Monoclinic Ag2MnGaO4 from first principles

Ag2MnGaO4 was derived from Ag2CrGaO4 (P-3m1) by replacing Cr by Al, then replacing Al by Mn.

How was it computed?
VASP relaxed the cell in PBEsol, with PBE PAW potentials (O, Mn_pv, Ga_d, Ag), a 520 eV cutoff, Gaussian smearing of 0.1 eV. A copy was also relaxed with the machine-learned potential MACE-MPA-0.

Computing times, on virtual CPUs of a shared Intel Xeon server
Method | k-points | One run
PBEsol (VASP) | 14×14×3 | not given
r2SCAN-L (VASP) | 14×14×3 | not given
r2SCAN (VASP) | 14×14×3 | not given
HSE06 (VASP) | 8×8×2 | not given
MACE-MPA-0 | n/a | under 1 s on 1 CPU
PBEsol+DMFT (w2dynamics) | 12×12×4 | 12 min on 8 CPUs
One run is the wall time to compute the 8-atom cell from scratch, at fixed geometry with those k-points, plus any analysis of its bands, orbitals and charges, which differs between methods. DMFT's k-points and times are for primitive cells, which can have fewer atoms, and one run covers its bands and all the iterations of its loop.

The relaxed crystal lies within 0.1 Å of the higher symmetry P-3m1. In a test of crystals so near a higher symmetry, about one in twenty had stopped over 1 meV per atom short of its minimum. PBEsol often misses the gap of magnetic compounds like this one. The formation energy's elemental references include antiferromagnetic fcc Mn. The density of states is a broadened average over interpolated bands, and can be 20% or more from the value at the Fermi level itself. Bulk Ag2MnGaO4 was computed with parallel spins. At its relaxed geometry under PBEsol, one antiparallel start ends about 50 meV per magnetic atom lower, so the moment, gap and stability given are not the ground state's.

What does the calculation predict?
Property | Method and value
Formation energy (eV/atom) | PBEsol gives −1.226
Spin moment per atom (μB) | PBEsol gives 0.49
Volume per atom (Å³) | PBEsol gives 12.00, MACE-MPA-0 gives 12.89
Density of states at E_F (states/eV per atom) | PBEsol gives 0.30

It has no band gap in PBEsol, and the states at the Fermi level are mainly Mn d and O p. Dynamical mean-field theory (PBEsol+DMFT in w2dynamics; U = 6.8 eV and J = 0.76 eV on Mn d; a static U of 8 eV on O p) describes the paramagnet at 600 K. Such results depend on U and J, and a gap is typically 0.6 eV off. The paramagnet is an insulator, whose states are 60% Mn d just below the gap and 62% just above. It has a gap of about 0.7 eV and unscreened d moments of up to 3.9 μB.

What is known of its stability?
At 0 K, MACE-MPA-0 finds it unstable, with imaginary vibration at the zone centre (down to 31i cm⁻¹).

Where are the atoms?
The crystal is monoclinic (C2/m). Its primitive cell in JSON:
{"lattice_angstrom": [[3.0135, 0.0, 0.0], [-1.5068, 2.5794, 0.0086], [0.0, 0.0435, 12.3545]], "species": ["O", "O", "O", "O", "Mn", "Ga", "Ag", "Ag"], "fractional": [[0.332, 0.664, 0.0815], [0.668, 0.336, 0.9185], [0.3288, 0.6576, 0.4192], [0.6712, 0.3424, 0.5808], [0.0, 0.0, 0.5], [0.0, 0.0, 0.0], [0.3292, 0.6584, 0.2505], [0.6708, 0.3416, 0.7495]]}